Relaxed structures: TaNb3As2P2

In TaNb3As2P2, one Nb atom in 9 (next to 2 As and 4 P) was replaced by Ti, Mo or W. All runs used one cell of 24 atoms, in which the atoms and the lattice relaxed.

TaNb3As2P2 (P1), relaxed in r2SCAN (VASP):
24
Lattice="1.901 -3.3802 -6.5434 -6.0392 5.0701 0.0055 6.04 5.071 -0.0055" pbc="T T T"
Nb -1.384 0 -5.65
Nb 4.656 1.691 -5.656
Nb -1.383 3.38 -5.65
Nb 1.434 -1.69 -4.848
Nb 1.434 1.691 -4.848
Nb 1.434 5.071 -4.848
P 3.286 0 -4.351
P 3.286 3.38 -4.351
P -2.754 1.69 -4.345
P 0.029 0 -3.553
P 0.029 3.38 -3.553
P 0.029 6.761 -3.553
Ta 3.766 1.69 -2.526
Ta -2.274 3.379 -2.52
Ta 3.766 5.07 -2.526
Nb 0.462 1.69 -1.705
Nb 0.462 5.071 -1.705
Nb 0.462 8.451 -1.705
As 2.347 3.38 -1.092
As -3.693 5.07 -1.087
As 2.347 6.761 -1.092
As -0.923 3.381 -0.26
As 5.117 5.071 -0.266
As -0.923 6.761 -0.26

TaNb3As2P2 (P1), relaxed in PBEsol (GPAW):
24
Lattice="1.893 -3.3636 -6.5143 -5.9647 5.0451 0.0198 5.9656 5.0462 -0.0198" pbc="T T T"
Nb -1.355 0 -5.619
Nb 4.61 1.682 -5.639
Nb -1.355 3.364 -5.619
Nb 1.424 -1.681 -4.828
Nb 1.424 1.682 -4.828
Nb 1.425 5.046 -4.828
P 3.255 0 -4.341
P -2.71 1.681 -4.321
P 3.255 3.364 -4.341
P 0.043 0 -3.534
P 0.044 3.364 -3.534
P 0.044 6.728 -3.534
Ta 3.721 1.681 -2.523
Ta -2.244 3.363 -2.503
Ta 3.722 5.045 -2.522
Nb 0.458 1.682 -1.697
Nb 0.458 5.046 -1.697
Nb 0.459 8.41 -1.697
As 2.323 3.364 -1.087
As -3.642 5.045 -1.067
As 2.324 6.728 -1.087
As -0.907 3.364 -0.255
As 5.058 5.046 -0.275
As -0.907 6.728 -0.255

Ti substituting for Nb (next to 2 As and 4 P) in TaNb3As2P2 (P1), 1 in 9, relaxed in r2SCAN (VASP):
24
Lattice="1.9006 -3.3804 -6.5288 -6.0369 5.0743 0.0037 6.0359 5.0731 -0.0073" pbc="T T T"
Nb -1.378 0.003 -5.642
Nb 4.651 1.701 -5.64
Nb -1.385 3.377 -5.635
Nb 1.436 -1.686 -4.836
Nb 1.433 1.689 -4.835
Ti 1.427 5.075 -4.835
P 3.287 0.001 -4.346
P -2.778 1.687 -4.346
P 3.262 3.389 -4.349
P 0.036 6.755 -3.55
P 0.023 0 -3.546
P 0.037 3.392 -3.547
Ta 3.772 1.696 -2.526
Ta -2.27 3.38 -2.526
Ta 3.765 5.075 -2.515
Nb 0.463 1.692 -1.703
Nb 0.467 5.075 -1.707
Nb 0.465 8.455 -1.703
As 2.346 3.385 -1.086
As -3.69 5.072 -1.087
As 2.347 6.766 -1.093
As -0.925 3.384 -0.265
As 5.122 5.059 -0.26
As -0.92 6.779 -0.256

Ti substituting for Nb (next to 2 As and 4 P) in TaNb3As2P2 (P1), 1 in 9, relaxed in PBEsol (GPAW):
24
Lattice="1.8944 -3.3656 -6.514 -5.944 5.0495 0.0264 5.9438 5.0493 -0.0274" pbc="T T T"
Nb -1.339 0.001 -5.617
Nb 4.598 1.693 -5.636
Nb -1.346 3.358 -5.61
Nb 1.424 -1.678 -4.827
Nb 1.422 1.679 -4.826
Ti 1.414 5.05 -4.825
P 3.224 3.376 -4.35
P 3.254 0.001 -4.347
P -2.722 1.674 -4.325
P 0.043 0.001 -3.532
P 0.058 3.378 -3.534
P 0.059 6.719 -3.537
Ta 3.717 1.688 -2.531
Ta -2.232 3.36 -2.51
Ta 3.713 5.05 -2.518
Nb 0.457 1.683 -1.701
Nb 0.46 5.051 -1.7
Nb 0.46 8.414 -1.703
As 2.319 3.368 -1.083
As -3.623 5.047 -1.063
As 2.32 6.733 -1.089
As -0.905 3.367 -0.258
As 5.05 5.032 -0.272
As -0.899 6.75 -0.246

Mo substituting for Nb (next to 2 As and 4 P) in TaNb3As2P2 (P1), 1 in 9, relaxed in r2SCAN (VASP):
24
Lattice="1.8975 -3.3771 -6.5383 -5.9996 5.0636 0.0148 6.0021 5.0665 -0.0134" pbc="T T T"
Nb -1.374 0.001 -5.63
Nb 4.638 1.689 -5.648
Nb -1.363 3.372 -5.634
Nb 1.419 -1.697 -4.853
Nb 1.419 1.698 -4.846
Mo 1.433 5.064 -4.833
P 3.256 0.003 -4.353
P 3.26 3.391 -4.354
P -2.742 1.672 -4.338
P 0.05 3.399 -3.554
P 0.048 6.734 -3.556
P 0.036 -0.001 -3.549
Ta 3.746 1.696 -2.532
Ta -2.255 3.375 -2.526
Ta 3.745 5.056 -2.538
Nb 0.466 1.686 -1.701
Nb 0.465 5.074 -1.69
Nb 0.47 8.435 -1.72
As 2.333 3.376 -1.088
As -3.658 5.064 -1.085
As 2.347 6.753 -1.091
As -0.921 3.38 -0.264
As 5.091 5.041 -0.254
As -0.912 6.776 -0.241

Mo substituting for Nb (next to 2 As and 4 P) in TaNb3As2P2 (P1), 1 in 9, relaxed in PBEsol (GPAW):
24
Lattice="1.8899 -3.3573 -6.5102 -5.9332 5.034 0.0269 5.9358 5.037 -0.0257" pbc="T T T"
Nb -1.35 0.001 -5.603
Nb 4.596 1.678 -5.631
Nb -1.338 3.354 -5.604
Nb 1.409 -1.687 -4.833
Nb 1.41 1.687 -4.828
Mo 1.423 5.035 -4.814
P 3.229 0.003 -4.343
P -2.703 1.663 -4.315
P 3.233 3.37 -4.344
P 0.049 0 -3.532
P 0.062 3.378 -3.535
P 0.06 6.695 -3.538
Ta 3.706 1.686 -2.528
Ta -2.228 3.355 -2.51
Ta 3.705 5.027 -2.532
Nb 0.46 1.677 -1.694
Nb 0.461 5.044 -1.683
Nb 0.467 8.387 -1.713
As 2.312 3.356 -1.081
As -3.612 5.035 -1.066
As 2.327 6.714 -1.085
As -0.907 3.36 -0.258
As 5.039 5.012 -0.264
As -0.898 6.736 -0.238

W substituting for Nb (next to 2 As and 4 P) in TaNb3As2P2 (P1), 1 in 9, relaxed in r2SCAN (VASP):
24
Lattice="1.897 -3.3772 -6.5355 -5.9967 5.0642 0.0149 5.9989 5.0667 -0.0139" pbc="T T T"
Nb -1.375 0.001 -5.631
Nb 4.635 1.687 -5.647
Nb -1.362 3.375 -5.633
Nb 1.418 -1.695 -4.849
Nb 1.418 1.695 -4.844
W 1.433 5.065 -4.826
P 3.256 0.003 -4.35
P 3.256 3.394 -4.354
P -2.743 1.669 -4.338
P 0.05 3.399 -3.555
P 0.05 6.735 -3.557
P 0.034 -0.002 -3.547
Ta 3.745 1.697 -2.531
Ta -2.254 3.375 -2.524
Ta 3.739 5.057 -2.535
Nb 0.464 1.686 -1.701
Nb 0.469 5.074 -1.692
Nb 0.472 8.437 -1.715
As 2.331 3.375 -1.087
As -3.655 5.067 -1.085
As 2.346 6.754 -1.09
As -0.92 3.38 -0.265
As 5.088 5.042 -0.254
As -0.91 6.775 -0.24

W substituting for Nb (next to 2 As and 4 P) in TaNb3As2P2 (P1), 1 in 9, relaxed in PBEsol (GPAW):
24
Lattice="1.8895 -3.3584 -6.5079 -5.9318 5.036 0.0268 5.9341 5.0387 -0.0258" pbc="T T T"
Nb -1.351 0.001 -5.604
Nb 4.595 1.676 -5.63
Nb -1.337 3.358 -5.604
Nb 1.409 -1.684 -4.83
Nb 1.41 1.685 -4.825
W 1.423 5.037 -4.808
P 3.229 0.003 -4.34
P -2.702 1.664 -4.315
P 3.231 3.372 -4.344
P 0.047 -0.001 -3.53
P 0.061 3.377 -3.535
P 0.06 6.7 -3.537
Ta 3.705 1.687 -2.527
Ta -2.228 3.357 -2.508
Ta 3.7 5.029 -2.529
Nb 0.459 1.677 -1.694
Nb 0.464 5.045 -1.686
Nb 0.468 8.39 -1.707
As 2.31 3.356 -1.082
As -3.61 5.039 -1.067
As 2.327 6.716 -1.084
As -0.906 3.361 -0.259
As 5.036 5.017 -0.265
As -0.897 6.735 -0.239
